Relaxed structures: GeSi2N4

In GeSi2N4, one N atom in 16 (site 6 of 8) was replaced by C or O. All runs used one cell of 28 atoms, in which the atoms and the lattice relaxed.

C substituting for N (site 6 of 8) in GeSi2N4 (Pm), 1 in 16, spin-polarized, relaxed in PBE (VASP):
28
Lattice="0 -6.0063 0 7.8536 0 0.0051 -3.9223 3.0031 6.7736" pbc="T T T"
N 5.462 -3.003 0.119
N 5.433 0 0.119
Ge 5.382 -4.501 1.159
Ge 5.382 -1.506 1.159
Si 2.279 -4.47 1.538
Si 2.279 -1.536 1.538
N 1.406 -3.003 1.98
C 1.41 0 2.031
N 3.884 -4.479 2.233
N 3.884 -1.528 2.233
N -1.024 -4.498 2.324
N -1.024 -1.508 2.324
Si -0.185 -3.003 2.759
Si -0.244 0 2.825
Ge 4.145 -1.506 4.059
Ge 4.145 1.506 4.059
N -0.009 -3.003 4.51
N -0.026 0 4.554
N 5.022 0 4.632
N 5.017 -3.003 4.664
N 2.397 -1.5 4.702
N 2.397 1.5 4.702
Si 1.603 -3.003 5.161
Si 1.603 0 5.164
Si -1.377 -3.003 5.613
Si -1.398 0 5.62
N -1.402 -1.496 6.559
N -1.402 1.496 6.559

O substituting for N (site 6 of 8) in GeSi2N4 (Pm), 1 in 16, relaxed in PBE (VASP):
28
Lattice="0 -6.0218 0 7.8392 0 0.0361 -3.8883 3.0109 6.7684" pbc="T T T"
N 5.409 -3.011 0.141
N 5.423 0 0.155
Ge 5.379 -4.509 1.19
Ge 5.379 -1.512 1.19
Si 2.282 -4.454 1.548
Si 2.282 -1.568 1.548
N 1.405 -3.011 2.005
O 1.405 0 2.001
N -0.958 -4.523 2.292
N 3.859 -4.526 2.257
N -0.958 -1.499 2.292
N 3.859 -1.496 2.257
Si -0.171 -3.011 2.784
Si -0.222 0 2.812
Ge 4.151 -1.506 4.088
Ge 4.151 1.506 4.088
N 0.008 -3.011 4.529
N 0.012 0 4.534
N 5.037 -3.011 4.663
N 2.409 -1.504 4.737
N 5.045 0 4.652
N 2.409 1.504 4.737
Si 1.622 -3.011 5.195
Si 1.627 0 5.191
Si -1.366 -3.011 5.615
Si -1.368 0 5.62
N -1.398 -1.508 6.57
N -1.398 1.508 6.57
